Tetragonal Pd2Ni2GeSi from first principles

Pd2Ni2GeSi was modelled from Pt2Ni2GeSi (P4mm) by replacing Pt by Pd.

Method
r2SCAN: meta-GGA DFT (our DFT code), gave the structure
HSE06: hybrid DFT (our DFT code), relaxed for itself

Computing times, on virtual CPUs of a shared AMD EPYC server
Method | k-points | One run
r2SCAN (our DFT code) | 11×11×6 | 59 s on 1 CPU
r2SCAN-L (VASP) | 11×11×6 | not given
LAK (VASP) | 11×11×6 | not given
HSE06 (our DFT code) | 9×9×5 | 83 s on 4 CPUs
One run is the wall time to compute the 6-atom cell from scratch, at fixed geometry with those k-points, plus any analysis of its bands, orbitals and charges, which differs between methods.

The properties listed below are for a state with no moment on Ni. The plasma energy is the unscreened one, from the bands' slopes on the Fermi surface, which was sampled on a fine grid of its own, and not on the k-mesh. It is not the plasmon's energy, which is shifted by transitions between bands. Among metals that have been measured, Drude fits to optical data mostly come within 10% of such values for simple and noble metals. They are up to about 40% lower for transition metals and their compounds, and lower still for strongly correlated ones. The mean over directions is a root mean square. The resistivity is only the part that phonons cause in a perfect, ordered crystal, by the Boltzmann equation with harmonic phonons and no thermal expansion. In tests, half of 74 compounds measured 1.1 to 2 times r2SCAN's value, or 1.2 to 2.1 times PBEsol's, in part from their defects. A quarter measured more, carbides often several times as much, and a few about a third less than was computed. The mean over directions is the inverse of the mean conductivity, and is near a polycrystal's value. HSE06 tends to make a metal's bands too wide and its moments too large, so a GGA is often nearer to measurement.

Structure
Tetragonal, P4mm (No. 99), with a = 3.568 Å, c = 6.142 Å
Si 1b (1/2, 1/2, 0.233)
Ni 2c (0, 1/2, 0.000)
Ge 1a (0, 0, 0.748)
Pd 1a (0, 0, 0.347), 1b (1/2, 1/2, 0.619)

Properties
Property | Method and value
Formation energy (eV/atom) | r2SCAN gives −0.545, HSE06 gives −0.673
Volume per atom (Å³) | r2SCAN gives 13.03, HSE06 gives 12.92
Resistivity from phonons at 300 K (mean over directions), in μΩ cm | r2SCAN gives 10.8
Drude plasma energy (mean over directions), in eV | r2SCAN gives 3.56

It has no band gap in r2SCAN. It has none in HSE06 either.

Stability
At 0 K, r2SCAN finds no imaginary vibration in a supercell of 192 atoms.